CoCu2Ni (Cmmm)

This crystal was derived from CoPt2Ni (Cmmm; itself made from NiPt by substitution) by replacing Pt by Cu.

Method
We optimised the atoms and lattice with plane-wave PBE in VASP, keeping the symmetry. For comparison we relaxed it with the machine-learned potential PET-OMat-S.

Computing times, on virtual CPUs of a shared server
Method | k-points | One run
PBE (VASP) | 8×8×13 | 2.9 min on 2 CPUs
PET-OMat-S | n/a | under 1 s on 1 CPU
One run is the wall time to compute the 4-atom cell from scratch, at fixed geometry with those k-points, plus any analysis of its bands, orbitals and charges, which differs between methods.

The plasma energy is the unscreened one, from the bands' slopes on the Fermi surface, which was sampled on a fine grid of its own, and not on the k-mesh. It is not the plasmon's energy, which is shifted by transitions between bands. Among metals that have been measured, Drude fits to optical data mostly come within 10% of such values for simple and noble metals. They are up to about 40% lower for transition metals and their compounds, and lower still for strongly correlated ones. The mean over directions is a root mean square. Bulk CoCu2Ni was computed with parallel spins. At its relaxed geometry under PBE, the lower of two antiparallel starts ends within 15 meV per magnetic atom, so the true order is left open.

Structure
The crystal is orthorhombic, Cmmm (No. 65), with a = 4.970 Å, b = 7.413 Å, c = 2.485 Å. Its sites are Co 2d (0, 0, 1/2); Ni 2c (0, 1/2, 1/2); Cu 4e (1/4, 1/4, 0).

Properties
Formation energy (eV/atom): PBE gives 0.131, PET-OMat-S gives 0.128
Spin moment per atom (μB): PBE gives 0.51
Volume per atom (Å³): PBE gives 11.44, PET-OMat-S gives 11.30
Drude plasma energy (mean over directions), in eV: PBE gives 5.85

It has no band gap in PBE, and the states at the Fermi level are mainly Co d and Ni d.

Stability
At 0 K, PET-OMat-S finds no imaginary vibration in a supercell of 64 atoms. In PBE it is unstable against its elements.